Relaxed structures: HfNi2As2

In HfNi2As2, one Ni atom in 12 was replaced by Co, Cu or Pt. All runs used one cell of 30 atoms, in which the atoms and the lattice relaxed.

HfNi2As2 (P-3m1), relaxed in r2SCAN:
{"group": "P-3m1", "cell": {"a": 3.939, "c": 5.886}, "sites": [["As", "2d", "1/3", "2/3", 0.2723], ["Hf", "1a", 0, 0, 0], ["Ni", "2d", "1/3", "2/3", 0.6789]]}

Co substituting for Ni in HfNi2As2 (P-3m1), 1 in 12, relaxed in r2SCAN:
{"group": "P31m", "cell": {"a": 6.805, "c": 11.806}, "sites": [["As", "1a", 0, 0, 0.3686], ["As", "1a", 0, 0, 0.863], ["As", "2b", "1/3", "2/3", 0.3646], ["As", "2b", "1/3", "2/3", 0.8633], ["As", "3c", 0, 0.3287, 0.1342], ["As", "3c", 0, 0.3327, 0.637], ["Co", "1a", 0, 0, 0.1726], ["Hf", "3c", 0, 0.6625, 0.5005], ["Hf", "3c", 0, 0.6657, 0.9991], ["Ni", "1a", 0, 0, 0.659], ["Ni", "2b", "1/3", "2/3", 0.162], ["Ni", "2b", "1/3", "2/3", 0.6607], ["Ni", "3c", 0, 0.3313, 0.3347], ["Ni", "3c", 0, 0.3334, 0.8398]]}

Co substituting for Ni in HfNi2As2 (P-3m1), 1 in 12, relaxed in PBEsol:
{"group": "P31m", "cell": {"a": 6.784, "c": 11.682}, "sites": [["As", "1a", 0, 0, 0.1381], ["As", "1a", 0, 0, 0.6306], ["As", "2b", "1/3", "2/3", 0.1371], ["As", "2b", "1/3", "2/3", 0.6357], ["As", "3c", 0, 0.3291, 0.866], ["As", "3c", 0, 0.3327, 0.3624], ["Co", "1a", 0, 0, 0.8281], ["Hf", "3c", 0, 0.6622, 0.4995], ["Hf", "3c", 0, 0.6662, 0.0008], ["Ni", "1a", 0, 0, 0.3432], ["Ni", "2b", "1/3", "2/3", 0.3407], ["Ni", "2b", "1/3", "2/3", 0.8388], ["Ni", "3c", 0, 0.331, 0.6646], ["Ni", "3c", 0, 0.3335, 0.1586]]}

Cu substituting for Ni in HfNi2As2 (P-3m1), 1 in 12, relaxed in r2SCAN:
{"group": "P31m", "cell": {"a": 6.831, "c": 11.802}, "sites": [["As", "1a", 0, 0, 0.3708], ["As", "1a", 0, 0, 0.8646], ["As", "2b", "1/3", "2/3", 0.3645], ["As", "2b", "1/3", "2/3", 0.8622], ["As", "3c", 0, 0.3331, 0.6364], ["As", "3c", 0, 0.3385, 0.1341], ["Cu", "1a", 0, 0, 0.1643], ["Hf", "3c", 0, 0.666, 0.5006], ["Hf", "3c", 0, 0.6662, 0.9982], ["Ni", "1a", 0, 0, 0.6626], ["Ni", "2b", "1/3", "2/3", 0.1613], ["Ni", "2b", "1/3", "2/3", 0.6591], ["Ni", "3c", 0, 0.3329, 0.3385], ["Ni", "3c", 0, 0.3331, 0.84]]}

Cu substituting for Ni in HfNi2As2 (P-3m1), 1 in 12, relaxed in PBEsol:
{"group": "P31m", "cell": {"a": 6.809, "c": 11.669}, "sites": [["As", "1a", 0, 0, 0.1362], ["As", "1a", 0, 0, 0.6299], ["As", "2b", "1/3", "2/3", 0.1381], ["As", "2b", "1/3", "2/3", 0.6359], ["As", "3c", 0, 0.6616, 0.8651], ["As", "3c", 0, 0.6668, 0.3631], ["Cu", "1a", 0, 0, 0.8381], ["Hf", "3c", 0, 0.3334, 0.0017], ["Hf", "3c", 0, 0.3341, 0.4995], ["Ni", "1a", 0, 0, 0.3396], ["Ni", "2b", "1/3", "2/3", 0.3423], ["Ni", "2b", "1/3", "2/3", 0.8402], ["Ni", "3c", 0, 0.6668, 0.1584], ["Ni", "3c", 0, 0.6672, 0.66]]}

Pt substituting for Ni in HfNi2As2 (P-3m1), 1 in 12, relaxed in r2SCAN:
{"group": "P31m", "cell": {"a": 6.869, "c": 11.783}, "sites": [["As", "1a", 0, 0, 0.1431], ["As", "1a", 0, 0, 0.6273], ["As", "2b", "1/3", "2/3", 0.1371], ["As", "2b", "1/3", "2/3", 0.6348], ["As", "3c", 0, 0.6488, 0.8643], ["As", "3c", 0, 0.6668, 0.3623], ["Hf", "3c", 0, 0.3304, 0.0036], ["Hf", "3c", 0, 0.337, 0.4985], ["Ni", "1a", 0, 0, 0.3474], ["Ni", "2b", "1/3", "2/3", 0.3402], ["Ni", "2b", "1/3", "2/3", 0.8376], ["Ni", "3c", 0, 0.666, 0.1584], ["Ni", "3c", 0, 0.6669, 0.6592], ["Pt", "1a", 0, 0, 0.8436]]}

Pt substituting for Ni in HfNi2As2 (P-3m1), 1 in 12, relaxed in PBEsol:
{"group": "P31m", "cell": {"a": 6.843, "c": 11.645}, "sites": [["As", "1a", 0, 0, 0.1469], ["As", "1a", 0, 0, 0.6172], ["As", "2b", "1/3", "2/3", 0.1369], ["As", "2b", "1/3", "2/3", 0.637], ["As", "3c", 0, 0.6507, 0.8669], ["As", "3c", 0, 0.6678, 0.3602], ["Hf", "3c", 0, 0.3266, 0.0034], ["Hf", "3c", 0, 0.3441, 0.4985], ["Ni", "1a", 0, 0, 0.3552], ["Ni", "2b", "1/3", "2/3", 0.3413], ["Ni", "2b", "1/3", "2/3", 0.8415], ["Ni", "3c", 0, 0.6652, 0.1553], ["Ni", "3c", 0, 0.6712, 0.661], ["Pt", "1a", 0, 0, 0.8315]]}
